Relaxed structures: Sc4CoZnAlGa

In Sc4CoZnAlGa, every Co atom was replaced by Fe, Ni or Pt. Each began in the structure of Sc4CoZnAlGa, and the atoms and the lattice relaxed within its symmetry.

Sc4CoZnAlGa (R3m), spin-polarized, relaxed in r2SCAN (VASP):
{"group": "R3m", "cell": {"a": 4.69, "c": 22.944}, "sites": [["Al", "3a", 0, 0, 0.2498], ["Co", "3a", 0, 0, 0.997], ["Ga", "3a", 0, 0, 0.7504], ["Sc", "3a", 0, 0, 0.1207], ["Sc", "3a", 0, 0, 0.3739], ["Sc", "3a", 0, 0, 0.6286], ["Sc", "3a", 0, 0, 0.8762], ["Zn", "3a", 0, 0, 0.5034]]}

Sc4CoZnAlGa (R3m), spin-polarized, relaxed in PBEsol (GPAW):
{"group": "R3m", "cell": {"a": 4.63, "c": 22.567}, "sites": [["Al", "3a", 0, 0, 0.7514], ["Co", "3a", 0, 0, 0.0033], ["Ga", "3a", 0, 0, 0.2476], ["Sc", "3a", 0, 0, 0.1223], ["Sc", "3a", 0, 0, 0.3705], ["Sc", "3a", 0, 0, 0.6269], ["Sc", "3a", 0, 0, 0.8808], ["Zn", "3a", 0, 0, 0.4972]]}

Sc4FeZnAlGa (R3m), relaxed in PBEsol (GPAW):
{"group": "R3m", "cell": {"a": 4.617, "c": 22.511}, "sites": [["Al", "3a", 0, 0, 0.2491], ["Fe", "3a", 0, 0, 0.998], ["Ga", "3a", 0, 0, 0.7511], ["Sc", "3a", 0, 0, 0.1191], ["Sc", "3a", 0, 0, 0.3728], ["Sc", "3a", 0, 0, 0.6292], ["Sc", "3a", 0, 0, 0.878], ["Zn", "3a", 0, 0, 0.5027]]}

Sc4NiZnAlGa (R3m), relaxed in PBEsol (GPAW):
{"group": "R3m", "cell": {"a": 4.635, "c": 22.778}, "sites": [["Al", "3a", 0, 0, 0.7504], ["Ga", "3a", 0, 0, 0.2464], ["Ni", "3a", 0, 0, 0.0089], ["Sc", "3a", 0, 0, 0.1228], ["Sc", "3a", 0, 0, 0.3698], ["Sc", "3a", 0, 0, 0.6261], ["Sc", "3a", 0, 0, 0.8792], ["Zn", "3a", 0, 0, 0.4965]]}

Sc4PtZnAlGa (R3m), relaxed in PBEsol (GPAW):
{"group": "R3m", "cell": {"a": 4.673, "c": 23.013}, "sites": [["Al", "3a", 0, 0, 0.2493], ["Ga", "3a", 0, 0, 0.754], ["Pt", "3a", 0, 0, 0.9919], ["Sc", "3a", 0, 0, 0.1225], ["Sc", "3a", 0, 0, 0.3755], ["Sc", "3a", 0, 0, 0.6287], ["Sc", "3a", 0, 0, 0.8747], ["Zn", "3a", 0, 0, 0.5034]]}
